Relaxed structures: TaCoAl2

One point defect at a time was put into TaCoAl2: Al vacancy; Co vacancy; Al-on-Co antisite. The perfect cell has 32 atoms. Its lattice was held, and the atoms relaxed.

TaCoAl2 (P4/mmm), relaxed in r2SCAN:
{"group": "P4/mmm", "cell": {"a": 2.841, "c": 6.85}, "sites": [["Al", "2h", 0.5, 0.5, 0.2961], ["Co", "1b", 0, 0, 0.5], ["Ta", "1a", 0, 0, 0]]}

TaCoAl2 (P4/mmm), relaxed in PBEsol:
{"group": "P4/mmm", "cell": {"a": 2.833, "c": 6.839}, "sites": [["Al", "2h", 0.5, 0.5, 0.2955], ["Co", "1b", 0, 0, 0.5], ["Ta", "1a", 0, 0, 0]]}

A neutral Al vacancy in TaCoAl2 (P4/mmm), 32-atom cell, relaxed in r2SCAN:
{"group": "I4mm", "cell": {"a": 8.035, "c": 13.7}, "sites": [["Al", "2a", 0, 0, 0.3477], ["Al", "2a", 0, 0, 0.6476], ["Al", "2a", 0, 0, 0.8538], ["Al", "4b", 0, 0.5, 0.1482], ["Al", "4b", 0, 0.5, 0.3515], ["Al", "8c", 0.2475, 0.2475, 0.1486], ["Al", "8c", 0.2496, 0.2496, 0.352], ["Co", "8d", 0, 0.2486, 0.7501], ["Co", "8d", 0, 0.2512, 0.2499], ["Ta", "8d", 0, 0.2491, 0.0012], ["Ta", "8d", 0, 0.25, 0.4991]]}

A neutral Al vacancy in TaCoAl2 (P4/mmm), 32-atom cell, relaxed in PBEsol:
{"group": "I4mm", "cell": {"a": 8.013, "c": 13.679}, "sites": [["Al", "2a", 0, 0, 0.348], ["Al", "2a", 0, 0, 0.6473], ["Al", "2a", 0, 0, 0.854], ["Al", "4b", 0, 0.5, 0.148], ["Al", "4b", 0, 0.5, 0.3517], ["Al", "8c", 0.2472, 0.2472, 0.1483], ["Al", "8c", 0.2498, 0.2498, 0.3523], ["Co", "8d", 0, 0.2485, 0.7499], ["Co", "8d", 0, 0.2507, 0.2499], ["Ta", "8d", 0, 0.2489, 0.0013], ["Ta", "8d", 0, 0.2501, 0.4991]]}

A neutral Co vacancy in TaCoAl2 (P4/mmm), 32-atom cell, relaxed in r2SCAN:
{"group": "I4/mmm", "cell": {"a": 8.035, "c": 13.7}, "sites": [["Al", "16n", 0, 0.2436, 0.0996], ["Al", "16n", 0, 0.2507, 0.3987], ["Co", "2b", 0, 0, 0.5], ["Co", "4c", 0, 0.5, 0], ["Co", "8h", 0.2468, 0.2468, 0.5], ["Ta", "4d", 0, 0.5, 0.25], ["Ta", "4e", 0, 0, 0.2531], ["Ta", "8f", 0.25, 0.25, 0.25]]}

A neutral Co vacancy in TaCoAl2 (P4/mmm), 32-atom cell, relaxed in PBEsol:
{"group": "I4/mmm", "cell": {"a": 8.013, "c": 13.679}, "sites": [["Al", "16n", 0, 0.2436, 0.1], ["Al", "16n", 0, 0.2508, 0.3982], ["Co", "2b", 0, 0, 0.5], ["Co", "4c", 0, 0.5, 0], ["Co", "8h", 0.2469, 0.2469, 0.5], ["Ta", "4d", 0, 0.5, 0.25], ["Ta", "4e", 0, 0, 0.253], ["Ta", "8f", 0.25, 0.25, 0.25]]}

A neutral Al-on-Co antisite in TaCoAl2 (P4/mmm), 32-atom cell, spin-polarized, relaxed in r2SCAN:
{"group": "I4/mmm", "cell": {"a": 8.035, "c": 13.7}, "sites": [["Al", "2a", 0, 0, 0], ["Al", "16n", 0, 0.2489, 0.3994], ["Al", "16n", 0, 0.261, 0.1058], ["Co", "2b", 0, 0, 0.5], ["Co", "4c", 0, 0.5, 0], ["Co", "8h", 0.2446, 0.2446, 0], ["Ta", "4d", 0, 0.5, 0.25], ["Ta", "4e", 0, 0, 0.2511], ["Ta", "8f", 0.25, 0.25, 0.25]]}

A neutral Al-on-Co antisite in TaCoAl2 (P4/mmm), 32-atom cell, spin-polarized, relaxed in PBEsol:
{"group": "I4/mmm", "cell": {"a": 8.013, "c": 13.679}, "sites": [["Al", "2a", 0, 0, 0], ["Al", "16n", 0, 0.2488, 0.3989], ["Al", "16n", 0, 0.2609, 0.1066], ["Co", "2b", 0, 0, 0.5], ["Co", "4c", 0, 0.5, 0], ["Co", "8h", 0.2451, 0.2451, 0], ["Ta", "4d", 0, 0.5, 0.25], ["Ta", "4e", 0, 0, 0.2512], ["Ta", "8f", 0.25, 0.25, 0.25]]}
